KSbS2 (P-3m1)

KSbS2 was derived from KBiS2 (P-3m1) by replacing Bi by Sb.

Method
r2SCAN: meta-GGA DFT (our DFT code), gave the structure
HSE06: hybrid DFT (VASP), relaxed for itself
PBEsol: plane-wave DFT (VASP), relaxed for itself

Computing times, on virtual CPUs of a shared AMD EPYC server
Method | k-points | One run
r2SCAN (our DFT code) | 8×8×4 | 18 s on 1 CPU
PBEsol (VASP) | 8×8×4 | not given
SCAN (GPAW) | 8×8×4 | not given
HISS (our DFT code) | 4×4×2 | 23 s on 1 CPU
HSE06 (VASP) | 4×4×2 | not given
RPA@r2SCAN (VASP) | n/a | not given
One run is the wall time to compute the 4-atom cell from scratch, at fixed geometry with those k-points, plus any analysis of its bands, orbitals and charges, which differs between methods. Semilocal runs correct the energies, forces and stresses of HISS (our DFT code) and HSE06 (VASP) for a coarse k-mesh, and a single run's time leaves them out. The RPA's time for a cell covers about twenty starts of its program, on the primitive cell and several k-meshes, which count as one run.

A machine-learned potential finds that this structure, once disturbed, distorts and gains at least 21 meV per atom. Spin-orbit coupling is left out of the properties listed below, though the crystal holds Sb. The formation energy's elemental references include the S8 molecule. The HSE06 k-mesh is coarse, which can put its gap about 0.05 eV off.

Structure
The crystal is trigonal (P-3m1). Its primitive cell in fractional coordinates:
a, b, c = 4.022, 4.022, 7.515 Å; α, β, γ = 90°, 90°, 120°
S 0.3333 0.6667 0.2943
S 0.6667 0.3333 0.7057
K 0 0 0
Sb 0 0 0.5

Properties
Property | Method and value
Band gap (eV) | r2SCAN gives 0.92, HSE06 gives 1.26, PBEsol gives 0.64
Formation energy (eV/atom) | r2SCAN gives −0.778, HSE06 gives −0.653, PBEsol gives −0.698
Volume per atom (Å³) | r2SCAN gives 26.32, HSE06 gives 26.17, PBEsol gives 25.64
Bulk modulus (GPa) | HSE06 gives 44, PBEsol gives 43
Harmonic-mean electron mass (m_e) | r2SCAN gives 0.248, HSE06 gives 0.244, PBEsol gives 0.220

In r2SCAN the gap is indirect; the valence edge is mainly S p; the conduction edge is mainly Sb p. The cohesive energies that follow leave out zero-point motion and spin-orbit coupling. Auxiliary-field quantum Monte Carlo (AFQMC, in our DFT code with VASP) gives a cohesive energy of 3.17 ± 0.06 eV/atom at the r2SCAN geometry, while PBEsol gives 3.39, r2SCAN gives 3.08, Hartree-Fock gives 1.27 and the RPA on Hartree-Fock's orbitals gives 2.72.

Experiment
A sample of this composition has been made, with a cell that fits C2/c (quoted by Huber et al., 2014).

Stability
At 0 K, r2SCAN finds it unstable, with imaginary vibration at the zone centre (down to 31i cm⁻¹), though PBEsol finds no imaginary vibration at the zone centre. The RPA's numerical error is about 5 meV per atom in a crystal with a clear gap and 15 in one without, or at times three times that, so it doesn't resolve smaller differences. In RPA@r2SCAN (VASP), at the r2SCAN geometry, this crystal's formation energy from the elements is −0.798 eV/atom.